Relaxed structures: Cu3Al

In Cu3Al, every Cu atom was replaced by Co, Ni or Ag. Each began in the structure of Cu3Al, and the atoms and the lattice relaxed within its symmetry.

Cu3Al (Pmmn), relaxed in PBEsol (VASP):
{"group": "Pmmn", "origin": 2, "cell": {"a": 4.181, "b": 5.1, "c": 4.495}, "sites": [["Al", "2a", 0.25, 0.25, 0.3377], ["Cu", "2b", 0.25, 0.75, 0.3342], ["Cu", "4e", 0.25, 0.501, 0.8384]]}

Cu3Al (Pmmn), relaxed in LDA (SIESTA):
{"group": "Pmmn", "origin": 2, "cell": {"a": 4.13, "b": 5.064, "c": 4.415}, "sites": [["Al", "2a", 0.25, 0.25, 0.3345], ["Cu", "2b", 0.25, 0.75, 0.3315], ["Cu", "4e", 0.25, 0.5011, 0.8368]]}

Co3Al (Pmmn), spin-polarized, relaxed in PBEsol (VASP):
{"group": "Pmmn", "origin": 2, "cell": {"a": 4.052, "b": 4.999, "c": 4.313}, "sites": [["Al", "2a", 0.25, 0.25, 0.3385], ["Co", "2b", 0.25, 0.75, 0.3264], ["Co", "4e", 0.25, 0.5028, 0.8387]]}

Co3Al (Pmmn), spin-polarized, relaxed in LDA (SIESTA):
{"group": "Pmmn", "origin": 2, "cell": {"a": 4.007, "b": 4.958, "c": 4.259}, "sites": [["Al", "2a", 0.25, 0.25, 0.3374], ["Co", "2b", 0.25, 0.75, 0.3256], ["Co", "4e", 0.25, 0.502, 0.8379]]}

Ni3Al (Pmmn), relaxed in PBEsol (VASP):
{"group": "Pmmn", "origin": 2, "cell": {"a": 4.041, "b": 5.069, "c": 4.275}, "sites": [["Al", "2a", 0.25, 0.25, 0.3273], ["Ni", "2b", 0.25, 0.75, 0.3165], ["Ni", "4e", 0.25, 0.0022, 0.8273]]}

Ni3Al (Pmmn), relaxed in LDA (SIESTA):
{"group": "Pmmn", "origin": 2, "cell": {"a": 4.006, "b": 5.007, "c": 4.241}, "sites": [["Al", "2a", 0.25, 0.25, 0.3271], ["Ni", "2b", 0.25, 0.75, 0.3178], ["Ni", "4e", 0.25, 0.0021, 0.8277]]}

Ag3Al (Pmmn), relaxed in PBEsol (VASP):
{"group": "Pmmn", "origin": 2, "cell": {"a": 4.592, "b": 5.634, "c": 5.0}, "sites": [["Ag", "2b", 0.25, 0.75, 0.3488], ["Ag", "4e", 0.25, 0.5009, 0.8364], ["Al", "2a", 0.25, 0.25, 0.33]]}

Ag3Al (Pmmn), relaxed in LDA (SIESTA):
{"group": "Pmmn", "origin": 2, "cell": {"a": 4.559, "b": 5.613, "c": 4.93}, "sites": [["Ag", "2b", 0.25, 0.75, 0.3449], ["Ag", "4e", 0.25, 0.5007, 0.8352], ["Al", "2a", 0.25, 0.25, 0.3292]]}

Ni3Al (Pmmn), held on the lattice of Cu3Al, relaxed in PBEsol (VASP):
{"group": "Pmmn", "origin": 2, "cell": {"a": 4.181, "b": 5.1, "c": 4.495}, "sites": [["Al", "2a", 0.25, 0.25, 0.3336], ["Ni", "2b", 0.25, 0.75, 0.3201], ["Ni", "4e", 0.25, 0.0032, 0.8344]]}

Ni3Al (Pmmn), held on the lattice of Cu3Al, relaxed in LDA (SIESTA):
{"group": "Pmmn", "origin": 2, "cell": {"a": 4.13, "b": 5.063, "c": 4.416}, "sites": [["Al", "2a", 0.25, 0.25, 0.3311], ["Ni", "2b", 0.25, 0.75, 0.3203], ["Ni", "4e", 0.25, 0.0025, 0.8325]]}
